Crystal record: Pd4VSi (Pmmn)

Pd4VSi was modelled from Ni4GeSi (Pmmn; itself made from Ni2Si by substitution) by replacing Ni by Pd, then replacing Ge by V.

The geometry is from PBE (VASP, 500 eV cutoff) under symmetry constraints. Single-point runs followed with r2SCAN (VASP). Values from the machine-learned potential MACE-MPA-0 follow a separate relaxation.

Computing times, on virtual CPUs of a shared server
Method | k-points | One run
PBE (VASP) | 7×5×4 | 3.2 min on 4 CPUs
r2SCAN (VASP) | 7×5×4 | 6.3 min on 8 CPUs
MACE-MPA-0 | n/a | under 1 s on 1 CPU
One run is the wall time to compute the 12-atom cell from scratch, at fixed geometry with those k-points, plus any analysis of its bands, orbitals and charges, which differs between methods.

A machine-learned potential finds that this structure, once disturbed, distorts and gains at least 43 meV per atom. The density of states is a broadened average over interpolated bands, and can be 20% or more from the value at the Fermi level itself. Bulk Pd4VSi was computed with parallel spins. At its relaxed geometry under PBE, one antiparallel start ends about 25 meV per magnetic atom lower, so the moment, gap and stability given are not the ground state's.

The crystal is orthorhombic (Pmmn). Its primitive cell in POSCAR format:
Pd4VSi
1.0
0 0 4.306
5.4816 0 0
0 7.4677 0
Si Pd V
2 8 2
Direct
0.5 0.5 0.084
0 0 0.916
0.5 0.5 0.4041
0 0 0.5959
0.5 0.2548 0.7435
0.5 0.7452 0.7435
0 0.5 0.9302
0.5 0 0.0698
0 0.2452 0.2565
0 0.7548 0.2565
0 0.5 0.5819
0.5 0 0.4181

At 0 K, MACE-MPA-0 finds it unstable, with imaginary vibration at the zone centre (down to 67i cm⁻¹).

Property | PBE | MACE-MPA-0 | r2SCAN
Formation energy (eV/atom) | −0.312 | −0.330 | n/a
Spin moment per atom (μB) | 0.26 | n/a | 0.33
Volume per atom (Å³) | 14.69 | 14.63 | n/a
Density of states within 0.4 eV of E_F (states/eV per atom) | 0.88 | n/a | 0.70

It has no band gap in PBE, and the states at the Fermi level are mainly V d and Pd d.